Relaxed structures: In4Ga2Se5S

One point defect at a time was put into In4Ga2Se5S: S-on-Se antisite (site 2 of 5); In vacancy (site 3 of 4). The perfect cell has 36 atoms. Its lattice was held, and the atoms relaxed.

In4Ga2Se5S (P3m1), relaxed in r2SCAN+D3(BJ):
{"group": "P3m1", "cell": {"a": 3.904, "c": 24.806}, "sites": [["Ga", "1a", 0, 0, 0.1117], ["Ga", "1c", "2/3", "1/3", 0.3293], ["In", "1a", 0, 0, 0.0061], ["In", "1b", "1/3", "2/3", 0.6696], ["In", "1b", "1/3", "2/3", 0.7816], ["In", "1c", "2/3", "1/3", 0.4347], ["S", "1c", "2/3", "1/3", 0.9601], ["Se", "1a", 0, 0, 0.6159], ["Se", "1a", 0, 0, 0.8351], ["Se", "1b", "1/3", "2/3", 0.2851], ["Se", "1b", "1/3", "2/3", 0.488], ["Se", "1c", "2/3", "1/3", 0.1558]]}

In4Ga2Se5S (P3m1), relaxed in rVV10:
{"group": "P3m1", "cell": {"a": 3.997, "c": 24.594}, "sites": [["Ga", "1a", 0, 0, 0.113], ["Ga", "1b", "1/3", "2/3", 0.3279], ["In", "1a", 0, 0, 0.0044], ["In", "1b", "1/3", "2/3", 0.4363], ["In", "1c", "2/3", "1/3", 0.6681], ["In", "1c", "2/3", "1/3", 0.7832], ["S", "1b", "1/3", "2/3", 0.9576], ["Se", "1a", 0, 0, 0.6132], ["Se", "1a", 0, 0, 0.8377], ["Se", "1b", "1/3", "2/3", 0.1584], ["Se", "1c", "2/3", "1/3", 0.2824], ["Se", "1c", "2/3", "1/3", 0.4909]]}

In4Ga2Se5S (P3m1), relaxed in r2SCAN+D4+SOC:
{"group": "P3m1", "cell": {"a": 3.908, "c": 24.94}, "sites": [["Ga", "1a", 0, 0, 0.1117], ["Ga", "1b", "1/3", "2/3", 0.3293], ["In", "1a", 0, 0, 0.0066], ["In", "1b", "1/3", "2/3", 0.4342], ["In", "1c", "2/3", "1/3", 0.6699], ["In", "1c", "2/3", "1/3", 0.7814], ["S", "1b", "1/3", "2/3", 0.9609], ["Se", "1a", 0, 0, 0.6166], ["Se", "1a", 0, 0, 0.8345], ["Se", "1b", "1/3", "2/3", 0.1555], ["Se", "1c", "2/3", "1/3", 0.2854], ["Se", "1c", "2/3", "1/3", 0.4872]]}

A neutral S-on-Se antisite (site 2 of 5) in In4Ga2Se5S (P3m1), 36-atom cell, relaxed in r2SCAN+D3(BJ):
{"group": "P31m", "cell": {"a": 6.762, "c": 24.806}, "sites": [["Ga", "1a", 0, 0, 0.1109], ["Ga", "2b", "1/3", "2/3", 0.1109], ["Ga", "3c", 0, 0.6667, 0.3295], ["In", "1a", 0, 0, 0.0053], ["In", "2b", "1/3", "2/3", 0.0052], ["In", "3c", 0, 0.3286, 0.7829], ["In", "3c", 0, 0.3322, 0.6707], ["In", "3c", 0, 0.6667, 0.4349], ["S", "1a", 0, 0, 0.8303], ["S", "3c", 0, 0.6669, 0.9592], ["Se", "1a", 0, 0, 0.6165], ["Se", "2b", "1/3", "2/3", 0.6173], ["Se", "2b", "1/3", "2/3", 0.8358], ["Se", "3c", 0, 0.3333, 0.2853], ["Se", "3c", 0, 0.3334, 0.4883], ["Se", "3c", 0, 0.6666, 0.1551]]}

A neutral S-on-Se antisite (site 2 of 5) in In4Ga2Se5S (P3m1), 36-atom cell, relaxed in rVV10:
{"group": "P31m", "cell": {"a": 6.924, "c": 24.594}, "sites": [["Ga", "1a", 0, 0, 0.112], ["Ga", "2b", "1/3", "2/3", 0.1122], ["Ga", "3c", 0, 0.6667, 0.3281], ["In", "1a", 0, 0, 0.0033], ["In", "2b", "1/3", "2/3", 0.0035], ["In", "3c", 0, 0.3281, 0.7846], ["In", "3c", 0, 0.332, 0.6694], ["In", "3c", 0, 0.6667, 0.4365], ["S", "1a", 0, 0, 0.8328], ["S", "3c", 0, 0.6668, 0.9566], ["Se", "1a", 0, 0, 0.6138], ["Se", "2b", "1/3", "2/3", 0.6147], ["Se", "2b", "1/3", "2/3", 0.8386], ["Se", "3c", 0, 0.3334, 0.2825], ["Se", "3c", 0, 0.3334, 0.4912], ["Se", "3c", 0, 0.6667, 0.1576]]}

A neutral S-on-Se antisite (site 2 of 5) in In4Ga2Se5S (P3m1), 36-atom cell, relaxed in r2SCAN+D4+SOC:
{"group": "P31m", "cell": {"a": 6.769, "c": 24.94}, "sites": [["Ga", "1a", 0, 0, 0.1109], ["Ga", "2b", "1/3", "2/3", 0.1108], ["Ga", "3c", 0, 0.6667, 0.3295], ["In", "1a", 0, 0, 0.0057], ["In", "2b", "1/3", "2/3", 0.0057], ["In", "3c", 0, 0.3288, 0.7827], ["In", "3c", 0, 0.3323, 0.671], ["In", "3c", 0, 0.6667, 0.4344], ["S", "1a", 0, 0, 0.8296], ["S", "3c", 0, 0.6669, 0.96], ["Se", "1a", 0, 0, 0.6172], ["Se", "2b", "1/3", "2/3", 0.618], ["Se", "2b", "1/3", "2/3", 0.8354], ["Se", "3c", 0, 0.3333, 0.2855], ["Se", "3c", 0, 0.3334, 0.4875], ["Se", "3c", 0, 0.6666, 0.1547]]}

A neutral In vacancy (site 3 of 4) in In4Ga2Se5S (P3m1), 36-atom cell, relaxed in r2SCAN+D3(BJ):
{"group": "P31m", "cell": {"a": 6.762, "c": 24.806}, "sites": [["Ga", "3c", 0, 0.3341, 0.3377], ["Ga", "3c", 0, 0.6669, 0.0999], ["In", "1a", 0, 0, 0.724], ["In", "2b", "1/3", "2/3", 0.668], ["In", "2b", "1/3", "2/3", 0.78], ["In", "3c", 0, 0.3338, 0.4436], ["In", "3c", 0, 0.6669, 0.9938], ["S", "3c", 0, 0.3339, 0.9474], ["Se", "1a", 0, 0, 0.2935], ["Se", "1a", 0, 0, 0.4968], ["Se", "2b", "1/3", "2/3", 0.2929], ["Se", "2b", "1/3", "2/3", 0.4976], ["Se", "3c", 0, 0.3335, 0.1445], ["Se", "3c", 0, 0.7184, 0.8113], ["Se", "3c", 0, 0.7187, 0.6367]]}

A neutral In vacancy (site 3 of 4) in In4Ga2Se5S (P3m1), 36-atom cell, relaxed in rVV10:
{"group": "P31m", "cell": {"a": 6.924, "c": 24.594}, "sites": [["Ga", "3c", 0, 0.3343, 0.3338], ["Ga", "3c", 0, 0.6669, 0.1041], ["In", "1a", 0, 0, 0.7236], ["In", "2b", "1/3", "2/3", 0.6648], ["In", "2b", "1/3", "2/3", 0.7823], ["In", "3c", 0, 0.3343, 0.4431], ["In", "3c", 0, 0.6668, 0.9946], ["S", "3c", 0, 0.3339, 0.9471], ["Se", "1a", 0, 0, 0.2883], ["Se", "1a", 0, 0, 0.4976], ["Se", "2b", "1/3", "2/3", 0.2876], ["Se", "2b", "1/3", "2/3", 0.4988], ["Se", "3c", 0, 0.3335, 0.15], ["Se", "3c", 0, 0.7186, 0.814], ["Se", "3c", 0, 0.7195, 0.6331]]}

A neutral In vacancy (site 3 of 4) in In4Ga2Se5S (P3m1), 36-atom cell, relaxed in r2SCAN+D4+SOC:
{"group": "P31m", "cell": {"a": 6.769, "c": 24.94}, "sites": [["Ga", "3c", 0, 0.334, 0.3377], ["Ga", "3c", 0, 0.6669, 0.1002], ["In", "1a", 0, 0, 0.7238], ["In", "2b", "1/3", "2/3", 0.6681], ["In", "2b", "1/3", "2/3", 0.7794], ["In", "3c", 0, 0.3337, 0.443], ["In", "3c", 0, 0.6669, 0.9946], ["S", "3c", 0, 0.3338, 0.9486], ["Se", "1a", 0, 0, 0.2937], ["Se", "1a", 0, 0, 0.4959], ["Se", "2b", "1/3", "2/3", 0.2932], ["Se", "2b", "1/3", "2/3", 0.4965], ["Se", "3c", 0, 0.3335, 0.1444], ["Se", "3c", 0, 0.7181, 0.8106], ["Se", "3c", 0, 0.7184, 0.637]]}
